Relaxed structures: LiCdPO4

A uniaxial stress strained LiCdPO4 along [100]. Positive strain is tensile. Indices refer to the conventional cell of the ordered crystal (Pnma). The atoms and the rest of the lattice relaxed, so that the only stress is the imposed one.

LiCdPO4 (Pnma), relaxed in PBEsol (VASP):
{"group": "Pnma", "cell": {"a": 10.763, "b": 6.288, "c": 4.791}, "sites": [["Cd", "4c", 0.2178, 0.25, 0.0423], ["Li", "4b", 0, 0, 0.5], ["O", "4c", 0.0458, 0.25, 0.7726], ["O", "4c", 0.0902, 0.75, 0.7815], ["O", "8d", 0.1545, 0.553, 0.2343], ["P", "4c", 0.0872, 0.75, 0.1014]]}

LiCdPO4 (Pnma), -0.75% uniaxial strain along [100], relaxed in PBEsol (VASP):
{"group": "Pnma", "cell": {"a": 10.682, "b": 6.306, "c": 4.8}, "sites": [["Cd", "4c", 0.2178, 0.25, 0.0457], ["Li", "4b", 0, 0, 0.5], ["O", "4c", 0.0469, 0.25, 0.7711], ["O", "4c", 0.0896, 0.75, 0.7834], ["O", "8d", 0.1546, 0.5535, 0.2353], ["P", "4c", 0.087, 0.75, 0.1028]]}

LiCdPO4 (Pnma), -1.5% uniaxial strain along [100], relaxed in PBEsol (VASP):
{"group": "Pnma", "cell": {"a": 10.601, "b": 6.324, "c": 4.808}, "sites": [["Cd", "4c", 0.2177, 0.25, 0.0491], ["Li", "4b", 0, 0, 0.5], ["O", "4c", 0.048, 0.25, 0.7695], ["O", "4c", 0.0891, 0.75, 0.7853], ["O", "8d", 0.1549, 0.554, 0.2362], ["P", "4c", 0.0868, 0.75, 0.1043]]}

LiCdPO4 (Pnma), -2.25% uniaxial strain along [100], relaxed in PBEsol (VASP):
{"group": "Pnma", "cell": {"a": 10.521, "b": 6.342, "c": 4.817}, "sites": [["Cd", "4c", 0.2176, 0.25, 0.0523], ["Li", "4b", 0, 0, 0.5], ["O", "4c", 0.0491, 0.25, 0.7678], ["O", "4c", 0.0885, 0.75, 0.7872], ["O", "8d", 0.1552, 0.5545, 0.237], ["P", "4c", 0.0867, 0.75, 0.1057]]}

LiCdPO4 (Pnma), -2.25% uniaxial strain along [100], other dimensions held, relaxed in PBEsol (VASP):
{"group": "Pnma", "cell": {"a": 10.521, "b": 6.288, "c": 4.791}, "sites": [["Cd", "4c", 0.2184, 0.25, 0.0512], ["Li", "4b", 0, 0, 0.5], ["O", "4c", 0.0496, 0.25, 0.7665], ["O", "4c", 0.0873, 0.75, 0.7853], ["O", "8d", 0.1545, 0.5533, 0.237], ["P", "4c", 0.0858, 0.75, 0.1052]]}
